Relaxed structures: Zr3S5Te

Sheets with different numbers of (0001) layers were taken from layered Zr3S5Te, stacked as in the bulk. Indices refer to the conventional cell of the ordered crystal (P31m). Each sheet stands free in vacuum, and its atoms and in-plane lattice relaxed.

Zr3S5Te (P31m), relaxed in HSE06+D3 (VASP):
{"group": "P31m", "cell": {"a": 6.428, "c": 6.328}, "sites": [["S", "2b", "1/3", "2/3", 0.2162], ["S", "3c", 0, 0.327, 0.7697], ["Te", "1a", 0, 0, 0.2892], ["Zr", "3c", 0, 0.659, 0.9898]]}

Zr3S5Te (P31m), relaxed in rVV10 (our DFT code):
{"group": "P31m", "cell": {"a": 6.501, "c": 6.167}, "sites": [["S", "2b", "1/3", "2/3", 0.2264], ["S", "3c", 0, 0.3275, 0.76], ["Te", "1a", 0, 0, 0.3003], ["Zr", "3c", 0, 0.6587, 0.9889]]}

A sheet of Zr3S5Te (P31m), 1 layer, relaxed in HSE06+D3 (VASP):
9
Lattice="6.4376 0 0 -3.2188 5.5751 0 0 0 16.3318" pbc="T T F"
S 2.1 0 6.523
S -1.05 1.819 6.523
S 2.169 3.757 6.523
Zr 4.244 0 7.914
Zr 1.097 1.9 7.914
Zr -2.122 3.676 7.914
S 3.219 1.858 9.338
S 0 3.717 9.338
Te 0 0 9.833

A sheet of Zr3S5Te (P31m), 1 layer, relaxed in rVV10 (our DFT code):
9
Lattice="6.5065 0 0 -3.2532 5.6348 0 0 0 16.3318" pbc="T T F"
S 2.121 0 6.505
S -1.06 1.837 6.505
S 2.193 3.798 6.505
Zr 4.289 0 7.908
Zr 1.109 1.92 7.908
Zr -2.145 3.715 7.908
S 3.253 1.878 9.357
S 0 3.757 9.357
Te 0 0 9.865

A sheet of Zr3S5Te (P31m), 1 layer, relaxed in r2SCAN+D3(BJ) (our DFT code):
9
Lattice="6.4603 0 0 -3.2301 5.5948 0 0 0 16.3318" pbc="T T F"
S 2.107 0 6.522
S -1.054 1.825 6.522
S 2.177 3.77 6.522
Zr 4.259 0 7.912
Zr 1.1 1.906 7.912
Zr -2.13 3.689 7.912
S 3.23 1.865 9.34
S 0 3.73 9.34
Te 0 0 9.836

A sheet of Zr3S5Te (P31m), 2 layers, relaxed in HSE06+D3 (VASP):
18
Lattice="6.4327 0 0 -3.2164 5.5709 0 0 0 22.4988" pbc="T T F"
S 2.099 0 6.415
S -1.05 1.818 6.415
S 2.167 3.753 6.415
Zr 4.239 0 7.807
Zr 1.097 1.9 7.807
Zr -2.12 3.671 7.807
S 3.216 1.857 9.239
S 0 3.714 9.239
Te 0 0 9.707
S 2.102 0 12.797
S -1.051 1.821 12.797
S 2.165 3.75 12.797
Zr 4.241 0 14.188
Zr 1.096 1.898 14.188
Zr -2.12 3.673 14.188
S 3.216 1.857 15.614
S 0 3.714 15.614
Te 0 0 16.106

A sheet of Zr3S5Te (P31m), 2 layers, relaxed in rVV10 (our DFT code):
18
Lattice="6.5032 0 0 -3.2516 5.632 0 0 0 22.4988" pbc="T T F"
S 2.121 0 6.493
S -1.061 1.837 6.493
S 2.191 3.795 6.493
Zr 4.283 0 7.898
Zr 1.11 1.923 7.898
Zr -2.142 3.709 7.898
S 3.252 1.877 9.363
S 0 3.755 9.363
Te 0 0 9.823
S 2.128 0 12.679
S -1.064 1.843 12.679
S 2.188 3.789 12.679
Zr 4.288 0 14.088
Zr 1.108 1.919 14.088
Zr -2.144 3.713 14.088
S 3.252 1.877 15.537
S 0 3.755 15.537
Te 0 0 16.043

A sheet of Zr3S5Te (P31m), 2 layers, relaxed in r2SCAN+D3(BJ) (our DFT code):
18
Lattice="6.4542 0 0 -3.2271 5.5895 0 0 0 22.4988" pbc="T T F"
S 2.107 0 6.506
S -1.053 1.824 6.506
S 2.174 3.765 6.506
Zr 4.252 0 7.897
Zr 1.101 1.907 7.897
Zr -2.126 3.682 7.897
S 3.227 1.863 9.338
S 0 3.726 9.338
Te 0 0 9.79
S 2.112 0 12.704
S -1.056 1.829 12.704
S 2.171 3.76 12.704
Zr 4.256 0 14.096
Zr 1.099 1.904 14.096
Zr -2.128 3.686 14.096
S 3.227 1.863 15.524
S 0 3.726 15.524
Te 0 0 16.018

A sheet of Zr3S5Te (P31m), 3 layers, relaxed in HSE06+D3 (VASP):
27
Lattice="6.4311 0 0 -3.2155 5.5695 0 0 0 28.6658" pbc="T T F"
S 2.099 0 6.32
S -1.049 1.818 6.32
S 2.166 3.752 6.32
Zr 4.238 0 7.712
Zr 1.096 1.899 7.712
Zr -2.119 3.67 7.712
S 3.216 1.856 9.144
S 0 3.713 9.144
Te 0 0 9.612
S 2.102 0 12.69
S -1.051 1.821 12.69
S 2.164 3.749 12.69
Zr 4.238 0 14.082
Zr 1.097 1.899 14.082
Zr -2.119 3.67 14.082
S 3.216 1.856 15.514
S 0 3.713 15.514
Te 0 0 15.979
S 2.102 0 19.059
S -1.051 1.82 19.059
S 2.165 3.749 19.059
Zr 4.24 0 20.45
Zr 1.096 1.898 20.45
Zr -2.12 3.672 20.45
S 3.216 1.856 21.876
S 0 3.713 21.876
Te 0 0 22.369

A sheet of Zr3S5Te (P31m), 3 layers, relaxed in rVV10 (our DFT code):
27
Lattice="6.5021 0 0 -3.2511 5.631 0 0 0 28.6658" pbc="T T F"
S 2.121 0 6.492
S -1.06 1.837 6.492
S 2.191 3.794 6.492
Zr 4.282 0 7.897
Zr 1.11 1.922 7.897
Zr -2.141 3.709 7.897
S 3.251 1.877 9.363
S 0 3.754 9.363
Te 0 0 9.822
S 2.128 0 12.668
S -1.064 1.843 12.668
S 2.187 3.788 12.668
Zr 4.282 0 14.078
Zr 1.11 1.922 14.078
Zr -2.141 3.709 14.078
S 3.251 1.877 15.543
S 0 3.754 15.543
Te 0 0 15.999
S 2.127 0 18.846
S -1.064 1.842 18.846
S 2.187 3.789 18.846
Zr 4.287 0 20.256
Zr 1.108 1.918 20.256
Zr -2.143 3.713 20.256
S 3.251 1.877 21.706
S 0 3.754 21.706
Te 0 0 22.212

A sheet of Zr3S5Te (P31m), 3 layers, relaxed in r2SCAN+D3(BJ) (our DFT code):
27
Lattice="6.4515 0 0 -3.2258 5.5872 0 0 0 28.6658" pbc="T T F"
S 2.106 0 6.498
S -1.053 1.824 6.498
S 2.173 3.764 6.498
Zr 4.25 0 7.89
Zr 1.101 1.906 7.89
Zr -2.125 3.681 7.89
S 3.226 1.862 9.332
S 0 3.725 9.332
Te 0 0 9.783
S 2.112 0 12.688
S -1.056 1.829 12.688
S 2.17 3.758 12.688
Zr 4.25 0 14.081
Zr 1.101 1.906 14.081
Zr -2.125 3.681 14.081
S 3.226 1.862 15.522
S 0 3.725 15.522
Te 0 0 15.971
S 2.111 0 18.878
S -1.056 1.828 18.878
S 2.17 3.759 18.878
Zr 4.254 0 20.271
Zr 1.099 1.903 20.271
Zr -2.127 3.684 20.271
S 3.226 1.862 21.7
S 0 3.725 21.7
Te 0 0 22.194
